Relaxed structures: WMoSe3Te

The amount of In in WMoSe3Te was varied, by putting it in place of one Mo atom (next to 6 Se) in cells of 36 and 24 atoms. In each cell the atoms and the lattice relaxed.

In substituting for Mo (next to 6 Se) in WMoSe3Te (P3m1), 16.7% In, relaxed in r2SCAN+D3(BJ) (VASP):
{"group": "P31m", "cell": {"a": 5.893, "c": 26.483}, "sites": [["In", "1a", 0, 0, 0.3746], ["Mo", "2b", "1/3", "2/3", 0.3748], ["Mo", "3c", 0, 0.667, 0.1334], ["Se", "1a", 0, 0, 0.1944], ["Se", "1a", 0, 0, 0.5555], ["Se", "2b", "1/3", "2/3", 0.1939], ["Se", "2b", "1/3", "2/3", 0.556], ["Se", "3c", 0, 0.6339, 0.3107], ["Se", "3c", 0, 0.6342, 0.4388], ["Se", "3c", 0, 0.6667, 0.9367], ["Se", "3c", 0, 0.6667, 0.8136], ["Te", "1a", 0, 0, 0.0632], ["Te", "1a", 0, 0, 0.6872], ["Te", "2b", "1/3", "2/3", 0.0633], ["Te", "2b", "1/3", "2/3", 0.6871], ["W", "1a", 0, 0, 0.8751], ["W", "2b", "1/3", "2/3", 0.8751], ["W", "3c", 0, 0.667, 0.6168]]}

In substituting for Mo (next to 6 Se) in WMoSe3Te (P3m1), 16.7% In, relaxed in PBE+D3(BJ) (VASP):
{"group": "P31m", "cell": {"a": 5.85, "c": 25.842}, "sites": [["In", "1a", 0, 0, 0.3746], ["Mo", "2b", "1/3", "2/3", 0.3744], ["Mo", "3c", 0, 0.6672, 0.1332], ["Se", "1a", 0, 0, 0.1965], ["Se", "1a", 0, 0, 0.5534], ["Se", "2b", "1/3", "2/3", 0.1958], ["Se", "2b", "1/3", "2/3", 0.5541], ["Se", "3c", 0, 0.6326, 0.441], ["Se", "3c", 0, 0.633, 0.3079], ["Se", "3c", 0, 0.6666, 0.9391], ["Se", "3c", 0, 0.6667, 0.8113], ["Te", "1a", 0, 0, 0.0604], ["Te", "1a", 0, 0, 0.6904], ["Te", "2b", "1/3", "2/3", 0.0606], ["Te", "2b", "1/3", "2/3", 0.6902], ["W", "1a", 0, 0, 0.8752], ["W", "2b", "1/3", "2/3", 0.8752], ["W", "3c", 0, 0.6672, 0.6172]]}

In substituting for Mo (next to 6 Se) in WMoSe3Te (P3m1), 25% In, spin-polarized, relaxed in r2SCAN+D3(BJ) (VASP):
24
Lattice="3.3927 0 0 -1.6964 -2.9382 0 0 0 -53.5012" pbc="T T T"
Te 0 0 -51.722
Mo 0 -1.959 -49.859
Se 0 0 -48.248
Se 0 -1.959 -45.103
Mo 0 0 -43.476
Se 0 -1.959 -41.849
Se 0 0 -38.697
W 0 -1.959 -37.078
Te 0 0 -35.21
Se 0 -1.959 -31.863
W 0 0 -30.23
Se 0 -1.959 -28.596
Te 0 0 -25.245
Mo 0 -1.959 -23.384
Se 0 0 -21.77
Se 0 -1.959 -18.586
In 0 0 -16.727
Se 0 -1.959 -14.868
Se 0 0 -11.669
W 0 -1.959 -10.048
Te 0 0 -8.181
Se 0 -1.959 -4.836
W 0 0 -3.202
Se 0 -1.959 -1.569

In substituting for Mo (next to 6 Se) in WMoSe3Te (P3m1), 25% In, spin-polarized, relaxed in PBE+D3(BJ) (VASP):
24
Lattice="3.3689 0 0 -1.6845 -2.9176 0 0 0 -52.2741" pbc="T T T"
Te 0 0 -50.613
Mo 0 -1.945 -48.732
Se 0 0 -47.104
Se 0 -1.945 -44.124
Mo 0 0 -42.481
Se 0 -1.945 -40.838
Se 0 0 -37.85
W 0 -1.945 -36.21
Te 0 0 -34.318
Se 0 -1.945 -31.193
W 0 0 -29.539
Se 0 -1.945 -27.883
Te 0 0 -24.745
Mo 0 -1.945 -22.865
Se 0 0 -21.234
Se 0 -1.945 -18.236
In 0 0 -16.347
Se 0 -1.945 -14.457
Se 0 0 -11.44
W 0 -1.945 -9.797
Te 0 0 -7.906
Se 0 -1.945 -4.78
W 0 0 -3.125
Se 0 -1.945 -1.471
